Trigonal Bi4P2Se3 from first principles

Bi4P2Se3 was modelled from Bi4As2Se3 (P-3m1) by replacing As by P.

Method
Structure relaxed by HSE06+D3 in the program VASP. Relaxed separately: r2SCAN+D3(BJ) (VASP) and the machine-learned potential MACE-MPA-0+D3(BJ).

Computing times, on virtual CPUs of a shared Intel Xeon server
Method | k-points | One run
HSE06+D3 (VASP) | 4×4×1 | not given
r2SCAN+D3(BJ) (VASP) | 8×8×2 | not given
GLLB-SC (GPAW) | 8×8×2 | 88 s on 2 CPUs
TASK (VASP) | 8×8×2 | not given
HSE12 (VASP) | 4×4×1 | not given
MACE-MPA-0+D3(BJ) | n/a | under 1 s on 1 CPU
One run is the wall time to compute the 9-atom cell from scratch, at fixed geometry with those k-points, plus any analysis of its bands, orbitals and charges, which differs between methods. Semilocal runs correct the energies, forces and stresses of HSE06+D3 (VASP) for a coarse k-mesh, and a single run's time leaves them out.

Spin-orbit coupling is left out of the properties listed below, though the crystal holds Bi. The formation energy's elemental references include orthorhombic P. HSE06+D3 (VASP): In tests on layered crystals, this functional mostly had a layer's own lattice within 1%, but put the layers 2 to 3% too far apart. The HSE06+D3 k-mesh is coarse, which can put its gap about 0.05 eV off.

Properties
Property | Method and value
Band gap (eV) | HSE06+D3 gives 0.72, r2SCAN+D3(BJ) gives 0.51
Formation energy (eV/atom) | r2SCAN+D3(BJ) gives −0.190, MACE-MPA-0+D3(BJ) gives −0.194
Volume per atom (Å³) | HSE06+D3 gives 26.86, r2SCAN+D3(BJ) gives 26.97, MACE-MPA-0+D3(BJ) gives 26.67
Bulk modulus (GPa) | MACE-MPA-0+D3(BJ) gives 45

In HSE06+D3 the gap is direct; the conduction edge is mainly Bi p. Rev-vdW-DF2 in the program Quantum ESPRESSO disagrees on the band gap, giving 0.12 eV. TASK in the program VASP disagrees on the band gap, giving 1.05 eV.

Stability
At 0 K, MACE-MPA-0+D3(BJ) finds no imaginary vibration in a supercell of 36 atoms.

Structure
The crystal is trigonal (P-3m1). Its primitive cell in extended XYZ format, in Å:
9
Lattice="3.5473 0 -2.048 -3.5473 0 -2.048 0 16.6404 0" pbc="T T T"
P -1.182 13.198 -2.048
P 1.182 3.442 -2.048
Se 0 0 0
Se -1.182 6.873 -2.048
Se 1.182 9.768 -2.048
Bi 0 5.326 0
Bi 0 11.314 0
Bi -1.182 1.948 -2.048
Bi 1.182 14.692 -2.048